Relaxed structures: TiSnS3Se

Biaxial strain was applied to TiSnS3Se in the (0001) plane. Positive strain is tensile. The atoms and the rest of the lattice relaxed, so that the only stress is the imposed one.

TiSnS3Se (P3m1), -1.5% biaxial strain in the (0001) plane, relaxed in PBE+D3(BJ) (GPAW):
{"group": "P3m1", "cell": {"a": 3.501, "c": 11.646}, "sites": [["S", "1b", "1/3", "2/3", 0.8646], ["S", "1c", "2/3", "1/3", 0.1281], ["S", "1c", "2/3", "1/3", 0.6251], ["Se", "1b", "1/3", "2/3", 0.3743], ["Sn", "1a", 0, 0, 0.9962], ["Ti", "1a", 0, 0, 0.5117]]}

TiSnS3Se (P3m1), -3% biaxial strain in the (0001) plane, relaxed in PBE+D3(BJ) (GPAW):
{"group": "P3m1", "cell": {"a": 3.447, "c": 11.755}, "sites": [["S", "1b", "1/3", "2/3", 0.8639], ["S", "1c", "2/3", "1/3", 0.1281], ["S", "1c", "2/3", "1/3", 0.6263], ["Se", "1b", "1/3", "2/3", 0.3741], ["Sn", "1a", 0, 0, 0.9958], ["Ti", "1a", 0, 0, 0.5118]]}

TiSnS3Se (P3m1), -4.5% biaxial strain in the (0001) plane, relaxed in PBE+D3(BJ) (GPAW):
{"group": "P3m1", "cell": {"a": 3.394, "c": 11.853}, "sites": [["S", "1b", "1/3", "2/3", 0.8632], ["S", "1c", "2/3", "1/3", 0.1283], ["S", "1c", "2/3", "1/3", 0.6274], ["Se", "1b", "1/3", "2/3", 0.3737], ["Sn", "1a", 0, 0, 0.9956], ["Ti", "1a", 0, 0, 0.5118]]}

TiSnS3Se (P3m1), -4.5% biaxial strain in the (0001) plane, other dimensions held, relaxed in PBE+D3(BJ) (GPAW):
{"group": "P3m1", "cell": {"a": 3.394, "c": 11.527}, "sites": [["S", "1b", "1/3", "2/3", 0.8603], ["S", "1c", "2/3", "1/3", 0.1319], ["S", "1c", "2/3", "1/3", 0.6299], ["Se", "1b", "1/3", "2/3", 0.3704], ["Sn", "1a", 0, 0, 0.9959], ["Ti", "1a", 0, 0, 0.5115]]}
